Relaxed structures: LaYRhNi

In LaYRhNi, every Ni atom was replaced by Cu or Pd. Each began in the structure of LaYRhNi, and the atoms and the lattice relaxed within its symmetry.

LaYRhNi (Amm2), relaxed in PBEsol:
{"group": "Amm2", "cell": {"a": 4.212, "b": 3.792, "c": 10.515}, "sites": [["La", "2a", 0, 0, 0.9998], ["Ni", "2b", 0.5, 0, 0.565], ["Rh", "2a", 0, 0, 0.7266], ["Y", "2b", 0.5, 0, 0.2783]]}

LaYRhNi (Amm2), relaxed in r2SCAN+rVV10:
{"group": "Amm2", "cell": {"a": 4.187, "b": 3.846, "c": 10.68}, "sites": [["La", "2a", 0, 0, 0.9994], ["Ni", "2b", 0.5, 0, 0.5656], ["Rh", "2a", 0, 0, 0.7264], ["Y", "2b", 0.5, 0, 0.2783]]}

LaYRhCu (Amm2), relaxed in PBEsol:
{"group": "Amm2", "cell": {"a": 4.525, "b": 3.779, "c": 10.205}, "sites": [["Cu", "2b", 0.5, 0, 0.5693], ["La", "2a", 0, 0, 0.9958], ["Rh", "2a", 0, 0, 0.7276], ["Y", "2b", 0.5, 0, 0.2769]]}

LaYRhCu (Amm2), relaxed in r2SCAN+rVV10:
{"group": "Amm2", "cell": {"a": 4.573, "b": 3.818, "c": 10.221}, "sites": [["Cu", "2b", 0.5, 0, 0.5696], ["La", "2a", 0, 0, 0.9949], ["Rh", "2a", 0, 0, 0.729], ["Y", "2b", 0.5, 0, 0.2762]]}

LaYRhPd (Amm2), relaxed in PBEsol (doubtful: two programs disagree under PBEsol):
{"group": "Amm2", "cell": {"a": 4.512, "b": 3.764, "c": 10.441}, "sites": [["La", "2a", 0, 0, 0.9963], ["Pd", "2b", 0.5, 0, 0.5607], ["Rh", "2a", 0, 0, 0.7364], ["Y", "2b", 0.5, 0, 0.2764]]}

LaYRhPd (Amm2), relaxed in r2SCAN+rVV10:
{"group": "Amm2", "cell": {"a": 4.528, "b": 3.802, "c": 10.533}, "sites": [["La", "2a", 0, 0, 0.9953], ["Pd", "2b", 0.5, 0, 0.5606], ["Rh", "2a", 0, 0, 0.7382], ["Y", "2b", 0.5, 0, 0.2756]]}

LaYRhPd (Amm2), held on the lattice of LaYRhNi, relaxed in r2SCAN:
{"group": "Amm2", "cell": {"a": 4.193, "b": 3.874, "c": 10.755}, "sites": [["La", "2a", 0, 0, 0.9933], ["Pd", "2b", 0.5, 0, 0.5605], ["Rh", "2a", 0, 0, 0.7398], ["Y", "2b", 0.5, 0, 0.2761]]}

LaYRhPd (Amm2), held on the lattice of LaYRhNi, relaxed in PBEsol:
{"group": "Amm2", "cell": {"a": 4.213, "b": 3.791, "c": 10.515}, "sites": [["La", "2a", 0, 0, 0.9949], ["Pd", "2b", 0.5, 0, 0.5596], ["Rh", "2a", 0, 0, 0.7381], ["Y", "2b", 0.5, 0, 0.2771]]}

LaYRhPd (Amm2), held on the lattice of LaYRhNi, relaxed in r2SCAN+rVV10:
{"group": "Amm2", "cell": {"a": 4.187, "b": 3.846, "c": 10.68}, "sites": [["La", "2a", 0, 0, 0.9938], ["Pd", "2b", 0.5, 0, 0.56], ["Rh", "2a", 0, 0, 0.7394], ["Y", "2b", 0.5, 0, 0.2764]]}
